Relaxed structures: KRhSe2

In KRhSe2, every K atom was replaced by Rb, Ag or Cs. Each began in the structure of KRhSe2, and the atoms and the lattice relaxed within its symmetry.

KRhSe2 (R3m), relaxed in PBEsol (VASP):
{"group": "R3m", "cell": {"a": 3.831, "c": 21.215}, "sites": [["K", "3a", 0, 0, 0.9998], ["Rh", "3a", 0, 0, 0.1692], ["Se", "3a", 0, 0, 0.5577], ["Se", "3a", 0, 0, 0.7798]]}

RbRhSe2 (R3m), relaxed in PBEsol (VASP):
{"group": "R3m", "cell": {"a": 3.857, "c": 21.912}, "sites": [["Rb", "3a", 0, 0, 0.9995], ["Rh", "3a", 0, 0, 0.1693], ["Se", "3a", 0, 0, 0.5552], ["Se", "3a", 0, 0, 0.7824]]}

AgRhSe2 (R3m), unstable to distortion according to a learned potential, relaxed in PBEsol (VASP):
{"group": "R3m", "cell": {"a": 3.702, "c": 19.105}, "sites": [["Ag", "3a", 0, 0, 0.9956], ["Rh", "3a", 0, 0, 0.8343], ["Se", "3a", 0, 0, 0.2326], ["Se", "3a", 0, 0, 0.4312]]}

CsRhSe2 (R3m), relaxed in PBEsol (VASP):
{"group": "R3m", "cell": {"a": 3.889, "c": 22.656}, "sites": [["Cs", "3a", 0, 0, 0.9992], ["Rh", "3a", 0, 0, 0.1695], ["Se", "3a", 0, 0, 0.5526], ["Se", "3a", 0, 0, 0.7851]]}

AgRhSe2 (R3m), held on the lattice of KRhSe2, relaxed in r2SCAN (VASP):
{"group": "R3m", "cell": {"a": 3.84, "c": 21.641}, "sites": [["Ag", "3a", 0, 0, 0.0176], ["Rh", "3a", 0, 0, 0.1633], ["Se", "3a", 0, 0, 0.5553], ["Se", "3a", 0, 0, 0.7702]]}

AgRhSe2 (R3m), held on the lattice of KRhSe2, relaxed in PBEsol (VASP):
{"group": "R3m", "cell": {"a": 3.831, "c": 21.214}, "sites": [["Ag", "3a", 0, 0, 0.9794], ["Rh", "3a", 0, 0, 0.838], ["Se", "3a", 0, 0, 0.2296], ["Se", "3a", 0, 0, 0.4466]]}
